Relaxed structures: Ga6TeSe3S2

In a sheet of Ga6TeSe3S2, every Ga atom was replaced by Al or In. Each began in the structure of Ga6TeSe3S2, and the atoms and the in-plane lattice relaxed within its symmetry.

A sheet of Ga6TeSe3S2, relaxed in PBEsol:
12
Lattice="6.4698 0 0 -3.2349 5.603 0 0 0 17.8931" pbc="T T F"
Te 0 0 6.475
Se 3.235 1.868 6.648
Se 0 3.735 6.648
Ga 2.231 0 7.847
Ga -1.116 1.932 7.847
Ga 2.119 3.671 7.847
Ga 2.215 0 10.278
Ga -1.107 1.918 10.278
Ga 2.127 3.685 10.278
S 3.235 1.868 11.31
S 0 3.735 11.31
Se 0 0 11.407

A sheet of In6TeSe3S2, relaxed in PBEsol:
12
Lattice="6.9134 0 0 -3.4567 5.9872 0 0 0 18.5746" pbc="T T F"
Te 0 0 6.526
Se 3.457 1.996 6.731
Se 0 3.991 6.731
In 2.361 0 8.036
In -1.181 2.045 8.036
In 2.276 3.942 8.036
In 2.347 0 10.81
In -1.174 2.033 10.81
In 2.283 3.955 10.81
S 3.457 1.996 11.932
S 0 3.991 11.932
Se 0 0 12.058

A sheet of Al6TeSe3S2, held on the lattice of Ga6TeSe3S2, relaxed in PBEsol:
12
Lattice="6.4698 0 0 -3.2349 5.603 0 0 0 17.8931" pbc="T T F"
Te 0 0 6.451
Se 3.235 1.868 6.559
Se 0 3.735 6.559
Al 2.274 0 7.78
Al -1.137 1.969 7.78
Al 2.098 3.634 7.78
Al 2.246 0 10.355
Al -1.123 1.945 10.355
Al 2.112 3.658 10.355
Se 0 0 11.422
S 3.235 1.868 11.387
S 0 3.735 11.387
